Relaxed structures from a DFT study of Ta on Al's site in AlF3 (R-3c)

They can include metastable forms and reference structures, such as a clean host or a free molecule. Learned potentials proposed many of the starting structures, and made any amorphous part.

A periodic cell (Al15F48Ta, charge -2, atomic moments summing to 1.5 μB), relaxed in r2SCAN:
64
Lattice="-4.884 -8.4593 0 -9.768 0 0 -4.884 -2.8198 -8.323" pbc="T T T"
F -14.252 -9.91 -7.302
F -16.098 -8.13 -7.263
F -13.667 -7.418 -7.265
F -8.744 -7.352 -7.258
F -11.804 -5.679 -7.29
F -6.921 -5.654 -7.304
F -13.683 -3.98 -7.284
F -11.238 -3.168 -7.285
F -11.218 -8.078 -7.216
F -8.857 -3.962 -7.247
F -6.508 -3.146 -7.189
F -9.12 -9.831 -7.045
Al -14.674 -8.506 -6.253
Al -12.292 -4.257 -6.286
Al -9.759 -8.455 -6.226
Al -7.377 -4.269 -6.229
F -15.696 -9.597 -5.26
F -10.824 -9.579 -5.247
F -13.255 -8.86 -5.216
F -15.08 -7.106 -5.203
F -10.207 -7.067 -5.185
F -8.345 -5.367 -5.222
F -13.253 -5.328 -5.193
F -10.804 -4.618 -5.225
F -5.933 -4.62 -5.198
F -12.674 -2.853 -5.202
F -8.38 -8.752 -5.095
F -7.829 -2.888 -5.126
Al -2.476 -1.454 -4.181
Al -7.337 -1.436 -4.173
Al -9.727 -5.678 -4.139
Al -4.916 -5.689 -4.143
F -6.924 -8.536 -3.218
F -11.701 -8.45 -3.245
F -13.554 -6.727 -3.215
F -11.173 -5.959 -3.15
F -6.333 -6.02 -3.151
F -9.328 -4.22 -3.153
F -11.207 -2.574 -3.204
F -8.735 -6.715 -3.101
F -4.489 -4.259 -3.126
F -6.329 -2.503 -3.142
F -3.896 -1.817 -3.109
F -8.761 -1.736 -3.103
Al -12.145 -7.056 -2.142
Al -4.916 -2.866 -2.078
Al -9.793 -2.837 -2.092
Al -7.138 -7.217 -1.893
F -13.018 -8.209 -1.21
F -8.486 -8.28 -1.117
F -10.729 -7.407 -1.083
F -12.41 -5.64 -1.081
F -5.964 -3.871 -1.06
F -10.397 -1.541 -1.102
F -7.818 -5.638 -1.031
F -10.762 -3.936 -1.044
F -8.371 -3.168 -1.036
F -3.479 -3.211 -1.048
F -5.395 -1.486 -1.028
F -4.889 -6.163 -0.906
Ta -5.181 -8.07 -0.322
Al -12.21 -4.254 -0.009
Al -7.353 -4.274 -0.011
Al -4.932 -0.057 -0.014
